Monoclinic NbV2Si6 from first principles

NbV2Si6 was derived from NbW2Si6 (C2/m; itself made from WSi2 by substitution) by replacing W by V.

How was it computed?
Structure relaxed by PBE in the program VASP. Relaxed separately: the machine-learned potential PET-MAD-S 1.6.

Computing times, on virtual CPUs of a shared server
Method | k-points | One run
PBE (VASP) | 10×10×4 | 4.8 min on 2 CPUs
PET-MAD-S 1.6 | n/a | under 1 s on 1 CPU
One run is the wall time to compute the 9-atom cell from scratch, at fixed geometry with those k-points, plus any analysis of its bands, orbitals and charges, which differs between methods.

The density of states is a broadened average over interpolated bands, and can be 20% or more from the value at the Fermi level itself.

Where are the atoms?
The crystal is monoclinic, C2/m (No. 12), with a = 8.572 Å, b = 3.201 Å, c = 9.556 Å, β = 111.7°. Its sites are Si 4i (0.668, 0, 0.231), 4i (0.336, 0, 0.122), 4i (0.336, 0, 0.447); Nb 2a (0, 0, 0); V 4i (0.001, 0, 0.338).

What does the calculation predict?
Method | Formation energy (eV/atom) | Volume per atom (Å³) | Bulk modulus (GPa) | Density of states at E_F (states/eV per atom)
PBE | −0.412 | 13.54 | n/a | 0.39
PET-MAD-S 1.6 | −0.386 | 13.11 | 167 | n/a

It has no band gap in PBE, and the states at the Fermi level are mainly V d.

What is known of its stability?
At 0 K, PET-MAD-S 1.6 finds no imaginary vibration in a supercell of 36 atoms.